Relaxed structures: Pd3Cu2In

In Pd3Cu2In, one In atom in 6 was replaced by Mg, Cd or Sn. All runs used one cell of 36 atoms, in which the atoms and the lattice relaxed.

Pd3Cu2In (C2/m), relaxed in r2SCAN:
{"group": "C2/m", "cell": {"a": 4.158, "b": 12.468, "c": 6.735, "beta": 90.11}, "sites": [["Cu", "2b", 0, 0.5, 0], ["Cu", "2d", 0, 0.5, 0.5], ["Cu", "4g", 0, 0.1695, 0], ["In", "4h", 0, 0.1564, 0.5], ["Pd", "4i", 0.0002, 0, 0.226], ["Pd", "8j", 0, 0.3345, 0.7634]]}

Pd3Cu2In (C2/m), relaxed in PBEsol:
{"group": "C2/m", "cell": {"a": 4.112, "b": 12.328, "c": 6.759, "beta": 90.08}, "sites": [["Cu", "2b", 0, 0.5, 0], ["Cu", "2d", 0, 0.5, 0.5], ["Cu", "4g", 0, 0.1695, 0], ["In", "4h", 0, 0.1564, 0.5], ["Pd", "4i", 0.0003, 0, 0.2258], ["Pd", "8j", 0.0001, 0.3346, 0.2362]]}

Mg substituting for In in Pd3Cu2In (C2/m), 1 in 6, relaxed in r2SCAN:
36
Lattice="4.1837 0 -6.6207 -6.268 -6.2699 0.0048 -6.268 6.2699 0.0048" pbc="T T T"
Cu 0.009 -2.114 -6.606
Cu -2.07 0.009 -6.599
Cu 0.016 2.115 -6.607
Pd -6.267 -2.073 -5.068
Pd -8.355 -0.003 -5.104
Pd -4.18 -0.01 -5.119
Pd 0.013 0.024 -5.081
Pd -6.271 2.072 -5.052
Pd -4.185 -4.206 -5.027
Pd -2.091 -2.078 -5.046
Pd -2.069 2.079 -5.041
Pd -4.168 4.203 -5.042
Cu -4.189 -6.256 -3.291
In -8.323 -1.999 -3.3
In -4.208 -1.999 -3.308
In 0.003 -1.971 -3.309
Cu -6.265 -0.006 -3.304
Cu -2.074 0.014 -3.322
In -8.358 1.967 -3.292
In -4.173 1.967 -3.316
Mg 0.003 1.99 -3.309
Pd -4.194 -4.191 -1.572
Pd -2.095 -2.067 -1.571
Pd -6.26 2.072 -1.556
Pd -2.078 2.064 -1.586
Pd -4.172 4.192 -1.567
Pd -6.263 -2.073 -1.54
Pd -8.351 -0.01 -1.489
Pd -4.175 -0.003 -1.504
Pd -0.008 0.024 -1.536
Cu -6.278 -4.155 -0.006
Cu -8.357 -2.146 0.006
Cu -10.461 0.009 -0.009
Cu -2.089 0.008 0.002
Cu -8.357 2.125 0.006
Cu -6.272 4.156 -0.007

Mg substituting for In in Pd3Cu2In (C2/m), 1 in 6, relaxed in PBEsol:
36
Lattice="4.1232 0 -6.7032 -6.175 -6.1738 0.0063 -6.175 6.1738 0.0063" pbc="T T T"
Cu 0.012 -2.084 -6.689
Cu -2.039 0.01 -6.681
Cu 0.015 2.084 -6.689
Pd -8.229 -0.004 -5.17
Pd -4.115 -0.008 -5.186
Pd 0.013 0.02 -5.151
Pd -4.119 -4.141 -5.092
Pd -6.173 -2.039 -5.131
Pd -2.057 -2.045 -5.11
Pd -6.175 2.041 -5.113
Pd -2.04 2.047 -5.104
Pd -4.105 4.138 -5.103
Cu -2.043 0.013 -3.361
In -4.111 1.931 -3.354
Cu -4.125 -6.161 -3.332
In -8.199 -1.962 -3.338
In -4.145 -1.962 -3.348
In 0.003 -1.935 -3.349
Cu -6.172 -0.006 -3.343
In -8.233 1.931 -3.333
Mg 0.003 1.952 -3.349
Pd -4.129 -4.127 -1.589
Pd -6.17 -2.039 -1.556
Pd -2.064 -2.036 -1.59
Pd -6.169 2.041 -1.573
Pd -2.049 2.033 -1.601
Pd -4.111 4.129 -1.583
Pd -8.228 -0.008 -1.501
Pd -4.114 -0.004 -1.517
Pd -0.007 0.02 -1.548
Cu -6.183 -4.09 -0.004
Cu -8.233 -2.112 0.008
Cu -10.305 0.01 -0.005
Cu -2.058 0.006 0.002
Cu -8.233 2.096 0.008
Cu -6.181 4.09 -0.004

Cd substituting for In in Pd3Cu2In (C2/m), 1 in 6, relaxed in r2SCAN:
36
Lattice="4.1764 0 -6.686 -6.2546 -6.2573 0.0062 -6.2546 6.2573 0.0062" pbc="T T T"
Cu 0.018 -2.121 -6.671
Cu -2.078 0.012 -6.675
Cu -0.005 2.114 -6.678
Pd -8.333 -0.009 -5.154
Pd -4.165 -0.001 -5.157
Pd 0.008 -0.003 -5.172
Pd -4.155 -4.194 -5.123
Pd -6.255 -2.056 -5.128
Pd -2.083 -2.067 -5.094
Pd -6.247 2.07 -5.084
Pd -2.092 2.073 -5.111
Pd -4.156 4.186 -5.08
Cu -4.177 -6.243 -3.334
In -8.306 -1.988 -3.325
In -4.196 -1.988 -3.344
In 0.003 -1.953 -3.341
Cu -6.251 -0.007 -3.335
Cu -2.071 0.014 -3.341
In -8.346 1.962 -3.339
In -4.156 1.962 -3.33
Cd 0.003 1.988 -3.341
Pd -4.156 -4.184 -1.564
Pd -2.091 -2.071 -1.596
Pd -6.256 2.07 -1.585
Pd -2.093 2.063 -1.553
Pd -4.165 4.19 -1.581
Pd -6.247 -2.056 -1.541
Pd -8.338 -0.001 -1.512
Pd -4.17 -0.009 -1.515
Pd -0.001 -0.003 -1.509
Cu -6.243 -4.143 0.002
Cu -8.339 -2.115 0.008
Cu -10.424 0.012 0.005
Cu -2.085 -0.017 0.002
Cu -8.339 2.122 0.008
Cu -6.266 4.137 -0.005

Cd substituting for In in Pd3Cu2In (C2/m), 1 in 6, relaxed in PBEsol:
36
Lattice="4.1217 0 -6.7418 -6.1715 -6.1707 0.007 -6.1715 6.1707 0.007" pbc="T T T"
Cu 0.02 -2.091 -6.726
Cu -2.049 0.011 -6.729
Cu -0.004 2.085 -6.735
Pd -4.101 -4.137 -5.165
Pd -6.171 -2.029 -5.171
Pd -8.221 -0.009 -5.2
Pd -4.108 0 -5.203
Pd 0.009 0 -5.214
Pd -2.061 2.044 -5.153
Pd -2.054 -2.038 -5.138
Pd -6.162 2.04 -5.128
Pd -4.1 4.128 -5.122
Cu -4.121 -6.156 -3.362
In -8.194 -1.958 -3.351
In -4.141 -1.958 -3.372
In 0.004 -1.925 -3.369
Cu -6.168 -0.007 -3.362
Cu -2.043 0.014 -3.369
In -8.235 1.931 -3.367
In -4.101 1.931 -3.356
Cd 0.004 1.961 -3.369
Pd -4.103 -4.127 -1.577
Pd -6.165 -2.029 -1.552
Pd -2.064 -2.042 -1.609
Pd -6.174 2.04 -1.595
Pd -2.063 2.034 -1.566
Pd -4.11 4.132 -1.592
Pd -8.227 0 -1.52
Pd -4.115 -0.009 -1.523
Pd -0.002 0 -1.523
Cu -6.161 -4.085 0.005
Cu -8.229 -2.087 0.009
Cu -10.286 0.011 0.006
Cu -2.057 -0.018 0.002
Cu -8.229 2.095 0.009
Cu -6.184 4.079 -0.004

Cd substituting for In in Pd3Cu2In (C2/m), 1 in 6, relaxed in HSE06:
36
Lattice="4.2627 0 -6.4773 -6.3952 -6.4018 -0.001 -6.3952 6.4018 -0.001" pbc="T T T"
Cu 0.008 -2.159 -6.468
Cu -2.133 0.012 -6.474
Cu -0.011 2.153 -6.471
Pd -4.25 -4.284 -4.956
Pd -6.402 -2.104 -4.963
Pd -8.53 -0.009 -4.974
Pd -4.265 -0.003 -4.973
Pd 0 -0.008 -4.992
Pd -2.137 -2.122 -4.925
Pd -6.394 2.125 -4.919
Pd -2.149 2.128 -4.945
Pd -4.255 4.276 -4.917
Cu -4.278 -6.388 -3.238
In -8.498 -2.057 -3.233
In -4.293 -2.057 -3.247
In 0 -2.018 -3.239
Cu -6.396 -0.006 -3.24
Cu -2.118 0.014 -3.241
In -8.536 2.029 -3.245
In -4.255 2.029 -3.235
Cd 0 2.051 -3.239
Pd -2.14 -2.125 -1.562
Pd -6.397 2.125 -1.561
Pd -4.259 4.28 -1.554
Pd -4.247 -4.274 -1.534
Pd -6.389 -2.104 -1.517
Pd -8.526 -0.003 -1.507
Pd -4.261 -0.009 -1.506
Pd 0 -0.008 -1.486
Pd -2.146 2.118 -1.523
Cu -6.385 -4.249 -0.008
Cu -8.527 -2.153 -0.001
Cu -10.658 0.012 -0.006
Cu -2.132 -0.014 0
Cu -8.527 2.155 -0.001
Cu -6.404 4.243 -0.011

Sn substituting for In in Pd3Cu2In (C2/m), 1 in 6, relaxed in r2SCAN:
36
Lattice="4.162 0 -6.7458 -6.2386 -6.2277 0.0027 -6.2386 6.2277 0.0027" pbc="T T T"
Cu -2.093 -4.112 -6.732
Cu -6.237 -0.014 -6.735
Cu -2.067 4.124 -6.737
Pd -8.316 0.008 -5.219
Pd -4.154 -0.001 -5.225
Pd 0.002 0.007 -5.215
Pd -6.24 2.062 -5.158
Pd -4.163 4.167 -5.16
Pd -4.166 -4.162 -5.122
Pd -6.232 -2.077 -5.12
Pd -2.075 -2.064 -5.148
Pd -2.063 2.061 -5.143
In 0.001 -1.957 -3.372
In -8.339 -1.929 -3.376
In -4.136 -1.929 -3.363
Cu -6.237 0.005 -3.369
Cu -2.084 -0.009 -3.372
In -8.308 1.948 -3.359
In -4.167 1.948 -3.38
Sn 0.001 1.933 -3.372
Cu -4.151 6.219 -3.369
Pd -4.173 -4.167 -1.599
Pd -6.242 -2.077 -1.619
Pd -2.073 -2.061 -1.581
Pd -6.234 2.062 -1.581
Pd -2.07 2.066 -1.62
Pd -4.161 4.164 -1.593
Pd -8.32 -0.001 -1.514
Pd -4.158 0.008 -1.52
Pd 0 0.007 -1.529
Cu -8.318 -2.119 0.004
Cu -4.169 -2.104 -0.004
Cu -6.237 -0.014 -0.003
Cu -2.08 0.015 0.001
Cu -8.318 2.107 0.004
Cu -4.142 2.115 -0.009

Sn substituting for In in Pd3Cu2In (C2/m), 1 in 6, relaxed in PBEsol:
36
Lattice="4.1194 0 -6.7511 -6.1771 -6.1671 0.0012 -6.1771 6.1671 0.0012" pbc="T T T"
Cu -2.074 -4.072 -6.741
Cu -6.177 -0.014 -6.744
Cu -2.047 4.083 -6.743
Pd -2.056 -2.043 -5.155
Pd -8.236 0.008 -5.228
Pd -4.115 -0.002 -5.233
Pd 0.001 0.006 -5.221
Pd -6.18 2.041 -5.167
Pd -4.123 4.128 -5.17
Pd -4.125 -4.122 -5.128
Pd -6.172 -2.054 -5.128
Pd -2.045 2.04 -5.15
In -8.258 -1.909 -3.381
In -4.095 -1.909 -3.367
In 0.001 -1.939 -3.375
Cu -6.176 0.005 -3.374
Cu -2.064 -0.009 -3.376
In -8.226 1.929 -3.363
In -4.127 1.929 -3.385
Sn 0.001 1.913 -3.375
Cu -4.111 6.158 -3.373
Pd -4.131 -4.128 -1.599
Pd -6.181 -2.054 -1.62
Pd -2.053 -2.039 -1.579
Pd -6.173 2.041 -1.581
Pd -2.051 2.045 -1.621
Pd -4.12 4.124 -1.594
Pd -8.238 -0.002 -1.515
Pd -4.117 0.008 -1.52
Pd 0 0.006 -1.529
Cu -8.236 -2.099 0.002
Cu -4.129 -2.084 -0.006
Cu -6.176 -0.014 -0.004
Cu -2.059 0.017 0
Cu -8.236 2.086 0.002
Cu -4.101 2.095 -0.008

Sn substituting for In in Pd3Cu2In (C2/m), 1 in 6, relaxed in HSE06:
36
Lattice="4.271 0 -6.507 -6.3947 -6.3907 0.0071 -6.3947 6.3907 0.0071" pbc="T T T"
Cu -2.141 -4.238 -6.485
Cu -6.39 -0.014 -6.491
Cu -2.116 4.249 -6.496
Pd -8.521 0.007 -4.993
Pd -4.259 0 -5.004
Pd 0.006 0.013 -4.99
Pd -6.393 2.124 -4.95
Pd -4.265 4.267 -4.956
Pd -4.274 -4.263 -4.917
Pd -6.386 -2.144 -4.918
Pd -2.124 -2.127 -4.946
Pd -2.107 2.123 -4.939
In 0.004 -2.03 -3.251
Cu -2.138 -0.011 -3.25
In -4.264 2.023 -3.255
Sn 0.004 2.014 -3.251
In -8.542 -2.005 -3.247
In -4.24 -2.005 -3.241
Cu -6.391 0.003 -3.244
In -8.518 2.023 -3.234
Cu -4.249 6.38 -3.245
Pd -4.28 -4.268 -1.556
Pd -6.395 -2.144 -1.57
Pd -2.113 2.127 -1.579
Pd -2.122 -2.124 -1.54
Pd -8.523 0 -1.484
Pd -4.261 0.007 -1.495
Pd 0.001 0.013 -1.512
Pd -6.388 2.124 -1.538
Pd -4.263 4.264 -1.549
Cu -8.526 -2.158 0.009
Cu -4.271 -2.142 0
Cu -6.392 -0.014 0.003
Cu -2.132 0.014 0.002
Cu -8.526 2.149 0.009
Cu -4.246 2.153 -0.01
